Relaxed structures: Ir3Fe

Biaxial strain was applied to Ir3Fe in the (001) plane. Positive strain is tensile. Indices refer to the conventional cell of the ordered crystal (Cmcm). On the hexagonal axes of the simpler crystal in which Ir and Fe aren't told apart, (001) is of the type {0001}. The atoms and the rest of the lattice relaxed, so that the only stress is the imposed one.

Ir3Fe (Cmcm), -1% biaxial strain in the (001) plane, spin-polarized, relaxed in PBEsol:
{"group": "Cmcm", "cell": {"a": 5.326, "b": 9.204, "c": 4.305}, "sites": [["Fe", "4c", 0, 0.333, 0.75], ["Ir", "4c", 0, 0.169, 0.25], ["Ir", "8g", 0.2454, 0.4152, 0.25]]}

Ir3Fe (Cmcm), +1% biaxial strain in the (001) plane, spin-polarized, relaxed in PBEsol:
{"group": "Cmcm", "cell": {"a": 5.433, "b": 9.39, "c": 4.242}, "sites": [["Fe", "4c", 0, 0.3334, 0.75], ["Ir", "4c", 0, 0.1696, 0.25], ["Ir", "8g", 0.2446, 0.4145, 0.25]]}

Ir3Fe (Cmcm), +2% biaxial strain in the (001) plane, spin-polarized, relaxed in PBEsol:
{"group": "Cmcm", "cell": {"a": 5.487, "b": 9.483, "c": 4.21}, "sites": [["Fe", "4c", 0, 0.3336, 0.75], ["Ir", "4c", 0, 0.1702, 0.25], ["Ir", "8g", 0.2442, 0.4143, 0.25]]}

Ir3Fe (Cmcm), +2% biaxial strain in the (001) plane, other dimensions held, spin-polarized, relaxed in PBEsol:
{"group": "Cmcm", "cell": {"a": 5.487, "b": 9.483, "c": 4.273}, "sites": [["Fe", "4c", 0, 0.3336, 0.75], ["Ir", "4c", 0, 0.1696, 0.25], ["Ir", "8g", 0.2447, 0.4144, 0.25]]}
